Crystal record: VNb3 (P4/mmm)

VNb3 was built from VW3 (P4/mmm) by replacing W by Nb.

The geometry is from r2SCAN (our DFT code, 500 eV cutoff) under symmetry constraints. Values from PBEsol (our DFT code) follow a separate relaxation.

Computing times, on virtual CPUs of a shared AMD EPYC server
Method | k-points | One run
r2SCAN (our DFT code) | 9×9×13 | 29 s on 1 CPU
PBEsol (our DFT code) | 9×9×13 | 21 s on 1 CPU
MS2 (VASP) | 9×9×13 | not given
HSE06 (our DFT code) | 7×7×11 | 28 s on 4 CPUs
HSE12 (our DFT code) | 7×7×11 | 30 s on 4 CPUs
One run is the wall time to compute the 4-atom cell from scratch, at fixed geometry with those k-points, plus any analysis of its bands, orbitals and charges, which differs between methods.

The plasma energy is the unscreened one, from the bands' slopes on the Fermi surface, which was sampled on a fine grid of its own, and not on the k-mesh. It is not the plasmon's energy, which is shifted by transitions between bands. Among metals that have been measured, Drude fits to optical data mostly come within 10% of such values for simple and noble metals. They are up to about 40% lower for transition metals and their compounds, and lower still for strongly correlated ones. The mean over directions is a root mean square. The resistivity is only the part that phonons cause in a perfect, ordered crystal, by the Boltzmann equation with harmonic phonons and no thermal expansion. In tests, half of 74 compounds measured 1.1 to 2 times r2SCAN's value, or 1.2 to 2.1 times PBEsol's, in part from their defects. A quarter measured more, carbides often several times as much, and a few about a third less than was computed. With a mean free path under about 3 nm a real metal's resistivity begins to saturate. That is left out, and may be why PBEsol puts titanium's and vanadium's about 25% high. The mean over directions is the inverse of the mean conductivity, and is near a polycrystal's value.

Formation energy (eV/atom): r2SCAN gives 0.056, PBEsol gives 0.052
Volume per atom (Å³): r2SCAN gives 16.91, PBEsol gives 16.45
Resistivity from phonons at 300 K (mean over directions), in μΩ cm: PBEsol gives 26.41
Drude plasma energy (mean over directions), in eV: r2SCAN gives 8.04, PBEsol gives 8.11

It has no band gap in r2SCAN, and the states at the Fermi level are mainly Nb d and V d. It has none in HSE06 or HSE12 either.

At 0 K, r2SCAN finds an imaginary vibration in a supercell of 720 atoms, which may only come from too few k-points, though PBEsol finds no imaginary vibration in a supercell of 144 atoms. In r2SCAN it is unstable against its elements.

The crystal is tetragonal (P4/mmm). Its primitive cell in fractional coordinates:
a, b, c = 4.564, 4.564, 3.247 Å; α, β, γ = 90°, 90°, 90°
V 0 0 0
Nb 0.5 0.5 0
Nb 0 0.5 0.5
Nb 0.5 0 0.5